Relaxed structures: CrSi2

In CrSi2, one Cr atom in 9 was replaced by Er or Lu. All runs used one cell of 27 atoms, in which the atoms and the lattice relaxed.

CrSi2 (P6222), relaxed in PBEsol:
{"group": "P6_222", "cell": {"a": 4.366, "c": 6.315}, "sites": [["Cr", "3d", 0, 0.5, "1/6"], ["Si", "6j", 0.1664, 0.3329, 0.5]]}

Er substituting for Cr in CrSi2 (P6222), 1 in 9, spin-polarized, relaxed in PBEsol:
27
Lattice="-6.7292 3.8634 -0.0024 -6.7292 -3.8634 -0.0024 4.4884 0 6.3449" pbc="T T T"
Si -4.486 -1.2 -0.002
Er -11.215 0.006 -0.004
Cr -2.253 0.002 0.005
Si -4.486 1.207 -0.002
Si -8.903 1.294 0.04
Si -6.787 2.572 0.039
Cr -5.601 -1.932 2.092
Si -7.836 -0.662 2.093
Si -3.371 -0.625 2.117
Si -1.126 0.639 2.111
Si -5.615 0.651 2.109
Cr -3.379 1.924 2.115
Si -10.017 0.665 2.18
Cr -7.841 1.939 2.168
Si -5.665 3.186 2.192
Si -5.548 -0.678 4.147
Cr -3.372 -1.925 4.171
Si -1.113 -0.625 4.225
Si -3.358 0.639 4.23
Si -7.925 0.665 4.157
Si 1.131 0.651 4.233
Cr -5.612 1.932 4.247
Cr -1.105 1.924 4.227
Si -3.377 3.201 4.247
Si -2.31 -2.569 6.299
Si -4.426 -1.292 6.301
Cr -2.231 0.002 6.337

Er substituting for Cr in CrSi2 (P6222), 1 in 9, spin-polarized, relaxed in r2SCAN (doubtful):
27
Lattice="-6.7382 3.8687 -0.0004 -6.7382 -3.8687 -0.0004 4.4925 0 6.3534" pbc="T T T"
Si -4.492 -1.19 0
Er -11.23 0.008 -0.001
Cr -2.254 0.001 0.006
Si -4.492 1.2 0
Si -8.907 1.297 0.04
Si -6.8 2.573 0.037
Cr -5.614 -1.931 2.098
Si -7.843 -0.667 2.099
Si -3.379 -0.624 2.121
Si -1.131 0.643 2.12
Si -5.621 0.653 2.112
Cr -3.377 1.923 2.12
Si -10.015 0.665 2.194
Cr -7.851 1.941 2.173
Si -5.689 3.19 2.204
Si -5.541 -0.679 4.148
Cr -3.379 -1.928 4.18
Si -1.113 -0.624 4.232
Si -3.361 0.643 4.233
Si -7.953 0.665 4.158
Si 1.13 0.653 4.241
Cr -1.115 1.923 4.233
Cr -5.616 1.938 4.254
Si -3.387 3.201 4.254
Si -2.323 -2.571 6.312
Si -4.43 -1.296 6.316
Cr -2.238 0.001 6.346

Lu substituting for Cr in CrSi2 (P6222), 1 in 9, relaxed in PBEsol:
27
Lattice="-6.7153 3.8596 -0.0026 -6.7153 -3.8596 -0.0026 4.4793 0 6.3442" pbc="T T T"
Si -4.477 -1.205 -0.002
Lu -11.192 0.001 -0.004
Cr -2.247 0.003 0.004
Si -4.477 1.207 -0.002
Si -8.89 1.293 0.032
Si -6.773 2.567 0.03
Cr -5.597 -1.925 2.094
Si -7.818 -0.662 2.096
Si -3.363 -0.623 2.116
Si -1.125 0.64 2.112
Si -5.605 0.651 2.109
Cr -3.365 1.92 2.108
Si -9.995 0.665 2.177
Cr -7.823 1.934 2.164
Si -5.658 3.186 2.191
Si -5.532 -0.674 4.147
Cr -3.367 -1.925 4.174
Si -1.112 -0.623 4.225
Si -3.349 0.64 4.228
Si -7.911 0.665 4.159
Si 1.13 0.651 4.232
Cr -5.593 1.934 4.244
Cr -1.11 1.92 4.232
Si -3.371 3.197 4.242
Si -2.3 -2.567 6.306
Si -4.417 -1.292 6.309
Cr -2.228 0.003 6.337

Lu substituting for Cr in CrSi2 (P6222), 1 in 9, relaxed in r2SCAN:
27
Lattice="-6.721 3.8625 -0.004 -6.721 -3.8625 -0.004 4.4844 0 6.3484" pbc="T T T"
Si -4.481 -1.199 -0.003
Lu -11.202 0 -0.007
Cr -2.247 0.002 0.004
Si -4.481 1.199 -0.003
Si -8.894 1.292 0.031
Si -6.784 2.571 0.03
Cr -5.601 -1.926 2.093
Si -7.822 -0.665 2.097
Si -3.369 -0.623 2.116
Si -1.128 0.641 2.115
Si -5.608 0.652 2.108
Cr -3.37 1.921 2.108
Si -9.992 0.668 2.179
Cr -7.829 1.936 2.164
Si -5.671 3.186 2.195
Si -5.527 -0.677 4.145
Cr -3.369 -1.926 4.175
Si -1.108 -0.623 4.227
Si -3.349 0.641 4.228
Si -7.927 0.668 4.157
Si 1.131 0.652 4.235
Cr -5.597 1.936 4.246
Cr -1.107 1.921 4.235
Si -3.376 3.197 4.243
Si -2.304 -2.57 6.308
Si -4.414 -1.291 6.31
Cr -2.23 0.002 6.339
